Relaxed structures: GeI2

In a sheet of GeI2, every Ge atom was replaced by Ca or Cd. Each began in the structure of GeI2, and the atoms and the in-plane lattice relaxed within its symmetry.

A sheet of GeI2, relaxed in PW91 (GPAW):
3
Lattice="4.2955 0 0 -2.1478 3.72 0 0 0 16.5243" pbc="T T F"
I 2.148 1.24 6.518
Ge 0 0 8.262
I 0 2.48 10.006

A sheet of GeI2, relaxed in r2SCAN+D3(BJ) (GPAW):
3
Lattice="4.2357 0 0 -2.1179 3.6683 0 0 0 16.5243" pbc="T T F"
I 2.118 1.223 6.514
Ge 0 0 8.262
I 0 2.446 10.01

A sheet of GeI2, relaxed in PBE (CP2K):
3
Lattice="4.3037 0 0 -2.1519 3.7271 0 0 0 16.5243" pbc="T T F"
I 2.152 1.242 6.497
Ge 0 0 8.262
I 0 2.485 10.027

A sheet of CaI2, relaxed in PBEsol (VASP):
3
Lattice="4.4379 0 0 -2.2189 3.8433 0 0 0 16.7797" pbc="T T F"
I 2.219 1.281 6.627
Ca 0 0 8.39
I 0 2.562 10.153

A sheet of CaI2, relaxed in PW91 (GPAW):
3
Lattice="4.5384 0 0 -2.2692 3.9304 0 0 0 16.7797" pbc="T T F"
I 2.269 1.31 6.626
Ca 0 0 8.39
I 0 2.62 10.154

A sheet of CaI2, relaxed in r2SCAN+D3(BJ) (GPAW):
3
Lattice="4.4865 0 0 -2.2432 3.8854 0 0 0 16.7797" pbc="T T F"
I 2.243 1.295 6.613
Ca 0 0 8.39
I 0 2.59 10.167

A sheet of CdI2, relaxed in PBEsol (VASP):
3
Lattice="4.2249 0 0 -2.1124 3.6588 0 0 0 16.7215" pbc="T T F"
I 2.112 1.22 6.655
Cd 0 0 8.361
I 0 2.439 10.066

A sheet of CdI2, relaxed in PW91 (GPAW):
3
Lattice="4.3178 0 0 -2.1589 3.7393 0 0 0 16.7215" pbc="T T F"
I 2.159 1.246 6.643
Cd 0 0 8.361
I 0 2.493 10.079
